Relaxed structures: WMo3N4

Biaxial strain was applied to WMo3N4 in the (0001) plane. Positive strain is tensile. The atoms and the rest of the lattice relaxed, so that the only stress is the imposed one.

WMo3N4 (P3m1), -1.6% biaxial strain in the (0001) plane, relaxed in LDA:
{"group": "P3m1", "cell": {"a": 2.773, "c": 22.763}, "sites": [["Mo", "1a", 0, 0, 0.251], ["Mo", "1a", 0, 0, 0.375], ["Mo", "1a", 0, 0, 0.6268], ["Mo", "1a", 0, 0, 0.7508], ["Mo", "1a", 0, 0, 0.8753], ["Mo", "1a", 0, 0, 0.9997], ["N", "1b", "1/3", "2/3", 0.1899], ["N", "1b", "1/3", "2/3", 0.3116], ["N", "1b", "1/3", "2/3", 0.6902], ["N", "1b", "1/3", "2/3", 0.811], ["N", "1c", "2/3", "1/3", 0.0609], ["N", "1c", "2/3", "1/3", 0.4413], ["N", "1c", "2/3", "1/3", 0.5605], ["N", "1c", "2/3", "1/3", 0.9395], ["W", "1a", 0, 0, 0.1254], ["W", "1a", 0, 0, 0.5009]]}

WMo3N4 (P3m1), -0.8% biaxial strain in the (0001) plane, relaxed in LDA:
{"group": "P3m1", "cell": {"a": 2.796, "c": 22.655}, "sites": [["Mo", "1a", 0, 0, 0.251], ["Mo", "1a", 0, 0, 0.375], ["Mo", "1a", 0, 0, 0.6268], ["Mo", "1a", 0, 0, 0.7508], ["Mo", "1a", 0, 0, 0.8753], ["Mo", "1a", 0, 0, 0.9997], ["N", "1b", "1/3", "2/3", 0.1899], ["N", "1b", "1/3", "2/3", 0.3117], ["N", "1b", "1/3", "2/3", 0.6902], ["N", "1b", "1/3", "2/3", 0.811], ["N", "1c", "2/3", "1/3", 0.061], ["N", "1c", "2/3", "1/3", 0.4414], ["N", "1c", "2/3", "1/3", 0.5604], ["N", "1c", "2/3", "1/3", 0.9395], ["W", "1a", 0, 0, 0.1254], ["W", "1a", 0, 0, 0.5009]]}

WMo3N4 (P3m1), +0.8% biaxial strain in the (0001) plane, relaxed in LDA:
{"group": "P3m1", "cell": {"a": 2.841, "c": 22.441}, "sites": [["Mo", "1a", 0, 0, 0.2511], ["Mo", "1a", 0, 0, 0.3749], ["Mo", "1a", 0, 0, 0.6269], ["Mo", "1a", 0, 0, 0.7509], ["Mo", "1a", 0, 0, 0.8754], ["Mo", "1a", 0, 0, 0.9997], ["N", "1b", "1/3", "2/3", 0.1897], ["N", "1b", "1/3", "2/3", 0.3117], ["N", "1b", "1/3", "2/3", 0.6901], ["N", "1b", "1/3", "2/3", 0.811], ["N", "1c", "2/3", "1/3", 0.0612], ["N", "1c", "2/3", "1/3", 0.4414], ["N", "1c", "2/3", "1/3", 0.5604], ["N", "1c", "2/3", "1/3", 0.9394], ["W", "1a", 0, 0, 0.1254], ["W", "1a", 0, 0, 0.5009]]}

WMo3N4 (P3m1), +1.6% biaxial strain in the (0001) plane, relaxed in LDA:
{"group": "P3m1", "cell": {"a": 2.863, "c": 22.335}, "sites": [["Mo", "1a", 0, 0, 0.2511], ["Mo", "1a", 0, 0, 0.3748], ["Mo", "1a", 0, 0, 0.6269], ["Mo", "1a", 0, 0, 0.7509], ["Mo", "1a", 0, 0, 0.8754], ["Mo", "1a", 0, 0, 0.9997], ["N", "1b", "1/3", "2/3", 0.1896], ["N", "1b", "1/3", "2/3", 0.3118], ["N", "1b", "1/3", "2/3", 0.69], ["N", "1b", "1/3", "2/3", 0.8111], ["N", "1c", "2/3", "1/3", 0.0613], ["N", "1c", "2/3", "1/3", 0.4414], ["N", "1c", "2/3", "1/3", 0.5604], ["N", "1c", "2/3", "1/3", 0.9394], ["W", "1a", 0, 0, 0.1254], ["W", "1a", 0, 0, 0.5009]]}

WMo3N4 (P3m1), +1.6% biaxial strain in the (0001) plane, other dimensions held, relaxed in LDA:
{"group": "P3m1", "cell": {"a": 2.863, "c": 22.549}, "sites": [["Mo", "1a", 0, 0, 0.251], ["Mo", "1a", 0, 0, 0.3747], ["Mo", "1a", 0, 0, 0.627], ["Mo", "1a", 0, 0, 0.7509], ["Mo", "1a", 0, 0, 0.8754], ["Mo", "1a", 0, 0, 0.9997], ["N", "1b", "1/3", "2/3", 0.1897], ["N", "1b", "1/3", "2/3", 0.3117], ["N", "1b", "1/3", "2/3", 0.6901], ["N", "1b", "1/3", "2/3", 0.811], ["N", "1c", "2/3", "1/3", 0.0613], ["N", "1c", "2/3", "1/3", 0.4416], ["N", "1c", "2/3", "1/3", 0.5601], ["N", "1c", "2/3", "1/3", 0.9395], ["W", "1a", 0, 0, 0.1254], ["W", "1a", 0, 0, 0.5009]]}
